Relaxed structures: CeFeCoGe2

Films of CeFeCoGe2 with (100) faces were cut to different thicknesses. Each has the bulk's composition, and bare surfaces. The in-plane lattice was held at the bulk's, and all atoms relaxed.

CeFeCoGe2 (I-4m2), relaxed in PBEsol (VASP):
{"group": "I-4m2", "cell": {"a": 3.993, "c": 9.868}, "sites": [["Ce", "2a", 0, 0, 0], ["Co", "2c", 0, 0.5, 0.25], ["Fe", "2d", 0, 0.5, 0.75], ["Ge", "4e", 0, 0, 0.3684]]}

The (100) surface of CeFeCoGe2 (I-4m2), 4.0 Å film, relaxed in PBEsol (VASP) (doubtful):
10
Lattice="3.9926 0 0 0 9.8685 0 0 0 14.9989" pbc="T T F"
Ge 1.996 1.394 5.974
Ge 1.996 8.431 6.014
Co 0 2.162 6.855
Fe 0 7.773 7.004
Ce 1.996 4.911 7.267
Ce 0 9.845 7.732
Fe 1.996 2.839 7.995
Co 1.996 7.096 8.144
Ge 0 3.497 8.985
Ge 0 6.328 9.025

The (100) surface of CeFeCoGe2 (I-4m2), 6.0 Å film, relaxed in PBEsol (VASP) (doubtful):
15
Lattice="3.9926 0 0 0 9.8685 0 0 0 16.9977" pbc="T T F"
Ge 1.996 1.423 6.207
Ge 1.996 8.553 6.342
Ce 1.996 4.487 6.5
Co 0 2.458 6.606
Fe 0 7.953 7.24
Ce 0 0.045 8.499
Fe 1.996 2.428 8.499
Ge 0 3.58 8.499
Ge 0 6.012 8.499
Co 1.996 7.268 8.499
Fe 0 7.953 9.758
Co 0 2.458 10.392
Ce 1.996 4.487 10.497
Ge 1.996 8.553 10.655
Ge 1.996 1.423 10.791

The (100) surface of CeFeCoGe2 (I-4m2), 8.0 Å film, relaxed in PBEsol (VASP) (doubtful):
20
Lattice="3.9926 0 0 0 9.8685 0 0 0 18.9966" pbc="T T F"
Ge 1.996 8.547 6.242
Ge 1.996 1.501 6.343
Ce 1.996 4.459 6.678
Co 0 2.561 6.817
Fe 0 7.951 7.146
Ce 0 0.069 8.205
Co 1.996 7.209 8.356
Ge 0 6.03 8.478
Fe 1.996 2.478 8.632
Ge 0 3.604 8.83
Ge 1.996 8.539 10.167
Fe 0 7.412 10.365
Ge 1.996 1.096 10.519
Co 0 2.275 10.641
Ce 1.996 5.003 10.792
Fe 1.996 3.016 11.851
Co 1.996 7.495 12.18
Ce 0 9.393 12.318
Ge 0 6.435 12.654
Ge 0 3.613 12.755
